Relaxed structures: Pt2Ge

Films of Pt2Ge with (10-10) faces were cut to different thicknesses. Each has the bulk's composition, and bare surfaces. The in-plane lattice was held at the bulk's, and all atoms relaxed.

The (10-10) surface of Pt2Ge (P-62m), 5.9 Å film, relaxed in PBEsol (VASP):
9
Lattice="6.7639 0 0 0 3.4557 0 0 0 17.4169" pbc="T T F"
Pt 4.912 1.728 6.618
Ge 6.738 0 6.744
Pt 2.462 0 7.062
Pt 5.065 0 8.708
Pt 0.697 1.728 8.708
Ge 3.214 1.728 8.708
Pt 2.462 0 10.355
Ge 6.738 0 10.673
Pt 4.912 1.728 10.799

The (10-10) surface of Pt2Ge (P-62m), 11.7 Å film, relaxed in PBEsol (VASP):
18
Lattice="6.7639 0 0 0 3.4557 0 0 0 23.2747" pbc="T T F"
Ge 0.1 0 6.619
Pt 5.031 1.728 6.716
Pt 2.633 0 7.026
Pt 0.718 1.728 8.397
Ge 3.334 1.728 8.653
Pt 5.264 0 8.888
Pt 2.245 0 10.21
Ge 6.643 0 10.81
Pt 4.471 1.728 11.008
Pt 1.089 1.728 12.266
Ge 3.261 0 12.464
Pt 5.626 0 13.065
Pt 1.882 0 14.386
Ge 6.716 1.728 14.622
Pt 4.1 1.728 14.878
Pt 6.015 0 16.248
Pt 1.649 1.728 16.559
Ge 3.482 0 16.656

The (10-10) surface of Pt2Ge (P-62m), 17.6 Å film, relaxed in PBEsol (VASP):
27
Lattice="6.7639 0 0 0 3.4557 0 0 0 29.1325" pbc="T T F"
Ge 0.196 0 6.657
Pt 5.137 1.728 6.704
Pt 2.721 0 7.049
Pt 0.801 1.728 8.477
Ge 3.372 1.728 8.686
Pt 5.278 0 8.839
Pt 2.296 0 10.313
Ge 6.687 0 10.739
Pt 4.507 1.728 10.975
Pt 1.15 1.728 12.321
Ge 3.256 0 12.59
Pt 5.678 0 12.947
Pt 1.812 0 14.566
Pt 4.065 1.728 14.566
Ge 6.658 1.728 14.566
Pt 5.678 0 16.186
Ge 3.256 0 16.543
Pt 1.15 1.728 16.811
Pt 4.507 1.728 18.157
Ge 6.687 0 18.393
Pt 2.296 0 18.82
Pt 5.278 0 20.293
Ge 3.372 1.728 20.446
Pt 0.801 1.728 20.655
Pt 2.721 0 22.084
Pt 5.137 1.728 22.429
Ge 0.196 0 22.475
